Relaxed structures: La3Ag2Zn

Films of La3Ag2Zn were cut with (110) or (101) faces. Each has the bulk's composition, and bare surfaces. Indices refer to the conventional cell of the ordered crystal (P4/mmm). On the cubic axes of the simpler crystal in which Zn and Ag aren't told apart, (110) is of the type {110} and (101) is of the type {310}. The in-plane lattice was held at the bulk's, and all atoms relaxed.

La3Ag2Zn (P4/mmm), relaxed in r2SCAN+SOC:
{"group": "P4/mmm", "cell": {"a": 3.796, "c": 11.35}, "sites": [["Ag", "2h", 0.5, 0.5, 0.1698], ["La", "1a", 0, 0, 0], ["La", "2g", 0, 0, 0.3412], ["Zn", "1d", 0.5, 0.5, 0.5]]}

The (110) surface of La3Ag2Zn (P4/mmm), 10.6 Å film, relaxed in r2SCAN+SOC:
24
Lattice="11.3516 0 0 0 5.3685 0 0 0 20.9246" pbc="T T F"
La 0 2.684 6.366
La 3.837 2.684 6.391
La 7.515 2.684 6.391
Zn 5.676 0 6.684
Ag 1.921 0 6.772
Ag 9.431 0 6.772
Ag 1.926 2.684 8.845
Ag 9.425 2.684 8.845
Zn 5.676 2.684 8.915
La 0 0 9.262
La 3.849 0 9.292
La 7.502 0 9.292
La 3.849 2.684 11.633
La 7.502 2.684 11.633
La 0 2.684 11.662
Zn 5.676 0 12.009
Ag 1.926 0 12.079
Ag 9.425 0 12.079
Ag 1.921 2.684 14.153
Zn 5.676 2.684 14.241
Ag 9.431 2.684 14.153
La 3.837 0 14.533
La 7.515 0 14.533
La 0 0 14.559

The (101) surface of La3Ag2Zn (P4/mmm), 10.6 Å film, relaxed in r2SCAN:
18
Lattice="11.9717 0 0 0 3.7967 0 0 0 22.4984" pbc="T T F"
Ag 0.754 1.898 6.697
La 6.299 0 6.818
La 10.225 0 7.49
Zn 4.788 1.898 8.554
Ag 7.97 1.898 8.703
La 2.402 0 8.763
Ag 11.696 1.898 9.519
La 6.115 0 10.639
La 9.558 0 11.249
Zn 3.572 1.898 11.249
La 1.03 0 11.859
Ag 7.421 1.898 12.98
La 4.743 0 13.735
Ag 11.147 1.898 13.795
Zn 2.357 1.898 13.944
La 8.892 0 15.008
La 0.846 0 15.68
Ag 6.392 1.898 15.801

The (101) surface of La3Ag2Zn (P4/mmm), 10.6 Å film, relaxed in PBEsol:
18
Lattice="11.7669 0 0 0 3.7357 0 0 0 22.4984" pbc="T T F"
Ag 0.749 1.868 6.748
La 6.195 0 6.945
La 10.028 0 7.426
Zn 4.689 1.868 8.684
La 2.307 0 8.814
Ag 7.899 1.868 8.806
Ag 11.405 1.868 9.479
La 6.052 0 10.705
La 9.395 0 11.249
Zn 3.511 1.868 11.249
La 0.971 0 11.793
Ag 7.385 1.868 13.02
La 4.716 0 13.685
Ag 10.89 1.868 13.693
Zn 2.334 1.868 13.815
La 8.762 0 15.073
La 0.827 0 15.553
Ag 6.273 1.868 15.751

The (101) surface of La3Ag2Zn (P4/mmm), 10.6 Å film, relaxed in r2SCAN+SOC:
18
Lattice="11.9695 0 0 0 3.7961 0 0 0 22.4984" pbc="T T F"
Ag 0.754 1.898 6.701
La 6.303 0 6.81
La 10.227 0 7.498
Zn 4.791 1.898 8.545
Ag 7.966 1.898 8.699
La 2.406 0 8.761
Ag 11.703 1.898 9.523
La 6.113 0 10.633
La 9.557 0 11.249
Zn 3.572 1.898 11.249
La 1.031 0 11.865
Ag 7.41 1.898 12.975
La 4.737 0 13.737
Ag 11.147 1.898 13.8
Zn 2.353 1.898 13.953
La 8.886 0 15.001
La 0.84 0 15.688
Ag 6.39 1.898 15.797
